Relaxed structures: CaMgSi

A uniaxial stress strained CaMgSi along [001]. Positive strain is tensile. The atoms and the rest of the lattice relaxed, so that the only stress is the imposed one.

CaMgSi (Pnma), relaxed in PBE (VASP):
{"group": "Pnma", "cell": {"a": 7.464, "b": 4.442, "c": 8.295}, "sites": [["Ca", "4c", 0.0191, 0.25, 0.181], ["Mg", "4c", 0.1445, 0.25, 0.5635], ["Si", "4c", 0.2295, 0.75, 0.3847]]}

CaMgSi (Pnma), +0.8% uniaxial strain along [001], relaxed in PBE (VASP):
{"group": "Pnma", "cell": {"a": 7.455, "b": 4.432, "c": 8.362}, "sites": [["Ca", "4c", 0.0197, 0.25, 0.1804], ["Mg", "4c", 0.1438, 0.25, 0.5625], ["Si", "4c", 0.2303, 0.75, 0.3838]]}

CaMgSi (Pnma), +1.6% uniaxial strain along [001], relaxed in PBE (VASP):
{"group": "Pnma", "cell": {"a": 7.451, "b": 4.418, "c": 8.428}, "sites": [["Ca", "4c", 0.0203, 0.25, 0.1797], ["Mg", "4c", 0.1429, 0.25, 0.5616], ["Si", "4c", 0.231, 0.75, 0.3829]]}

CaMgSi (Pnma), +2.4% uniaxial strain along [001], relaxed in PBE (VASP):
{"group": "Pnma", "cell": {"a": 7.446, "b": 4.408, "c": 8.494}, "sites": [["Ca", "4c", 0.0209, 0.25, 0.1792], ["Mg", "4c", 0.1422, 0.25, 0.5607], ["Si", "4c", 0.2313, 0.75, 0.3823]]}

CaMgSi (Pnma), +2.4% uniaxial strain along [001], relaxed in r2SCAN (VASP):
{"group": "Pnma", "cell": {"a": 7.45, "b": 4.401, "c": 8.458}, "sites": [["Ca", "4c", 0.0202, 0.25, 0.1801], ["Mg", "4c", 0.1416, 0.25, 0.5612], ["Si", "4c", 0.2298, 0.75, 0.3842]]}

CaMgSi (Pnma), +2.4% uniaxial strain along [001], other dimensions held, relaxed in PBE (VASP):
{"group": "Pnma", "cell": {"a": 7.465, "b": 4.442, "c": 8.494}, "sites": [["Ca", "4c", 0.0205, 0.25, 0.1794], ["Mg", "4c", 0.1423, 0.25, 0.5611], ["Si", "4c", 0.2312, 0.75, 0.383]]}
